Relaxed structures: Ta5NbC6

Films of Ta5NbC6 with (100) faces were cut to different thicknesses. Each has the bulk's composition, and bare surfaces. Indices refer to the conventional cell of the ordered crystal (C2/m). On the cubic axes of the simpler crystal in which Nb and Ta aren't told apart, (100) is of the type {110}. The in-plane lattice was held at the bulk's, and all atoms relaxed.

Ta5NbC6 (C2/m), relaxed in PBEsol (GPAW):
{"group": "C2/m", "cell": {"a": 10.42, "b": 3.146, "c": 8.869, "beta": 115.15}, "sites": [["C", "4i", 0.0002, 0, 0.251], ["C", "4i", 0.1669, 0.5, 0.5835], ["C", "4i", 0.1684, 0.5, 0.0842], ["Nb", "2a", 0, 0, 0], ["Ta", "2c", 0, 0, 0.5], ["Ta", "4i", 0.1657, 0.5, 0.834], ["Ta", "4i", 0.1662, 0.5, 0.3319]]}

The (100) surface of Ta5NbC6 (C2/m), 4.7 Å film, relaxed in PBEsol (GPAW):
12
Lattice="8.8691 0 0 0 3.1458 0 0 0 16.1823" pbc="T T F"
C 2.214 0 6.5
C 6.648 0 6.51
Ta 0 0 6.687
Ta 4.428 0 6.687
Nb 2.214 1.573 8.091
C 4.432 1.573 8.091
Ta 6.648 1.573 8.091
C 8.865 1.573 8.091
Ta 0 0 9.495
Ta 4.428 0 9.495
C 2.214 0 9.683
C 6.648 0 9.673

The (100) surface of Ta5NbC6 (C2/m), 9.4 Å film, relaxed in PBEsol (GPAW):
24
Lattice="8.8691 0 0 0 3.1458 0 0 0 20.8999" pbc="T T F"
C 2.213 0 6.498
C 6.645 0 6.508
Ta 0.002 0 6.704
Ta 4.422 0 6.7
Nb 2.21 1.573 8.009
Ta 6.648 1.573 7.997
C 4.433 1.573 8.075
C 8.86 1.573 8.079
Ta 0.002 0 9.643
Ta 4.422 0 9.639
C 2.212 0 9.679
C 6.646 0 9.668
C 4.429 1.573 11.221
C 8.864 1.573 11.232
Ta 2.219 1.573 11.261
Ta 6.639 1.573 11.257
C 2.209 0 12.825
C 6.65 0 12.821
Nb 4.431 0 12.89
Ta 8.862 0 12.903
Ta 2.22 1.573 14.2
Ta 6.639 1.573 14.196
C 4.428 1.573 14.402
C 8.865 1.573 14.391

The (100) surface of Ta5NbC6 (C2/m), 14.2 Å film, relaxed in PBEsol (GPAW):
36
Lattice="8.8691 0 0 0 3.1458 0 0 0 25.6174" pbc="T T F"
C 2.209 0 6.487
C 6.646 0 6.509
Ta 0.011 0 6.708
Ta 4.409 0 6.705
Nb 2.21 1.573 8.022
Ta 6.644 1.573 7.985
C 4.43 1.573 8.074
C 8.859 1.573 8.077
C 2.21 0 9.681
Ta 4.422 0 9.656
C 6.645 0 9.665
Ta 8.867 0 9.659
C 4.427 1.573 11.218
C 8.862 1.573 11.232
Ta 2.219 1.573 11.268
Ta 6.636 1.573 11.267
C 2.203 0 12.812
Nb 4.428 0 12.809
C 6.652 0 12.806
Ta 8.862 0 12.809
Ta 6.636 1.573 14.35
Ta 2.22 1.573 14.35
C 4.428 1.573 14.399
C 8.862 1.573 14.386
C 6.645 0 15.936
C 2.21 0 15.952
Ta 4.433 0 15.962
Ta 8.858 0 15.959
C 4.425 1.573 17.543
C 8.866 1.573 17.54
Ta 2.211 1.573 17.632
Nb 6.645 1.573 17.596
Ta 4.446 0 18.912
Ta 8.845 0 18.909
C 2.209 0 19.109
C 6.646 0 19.131
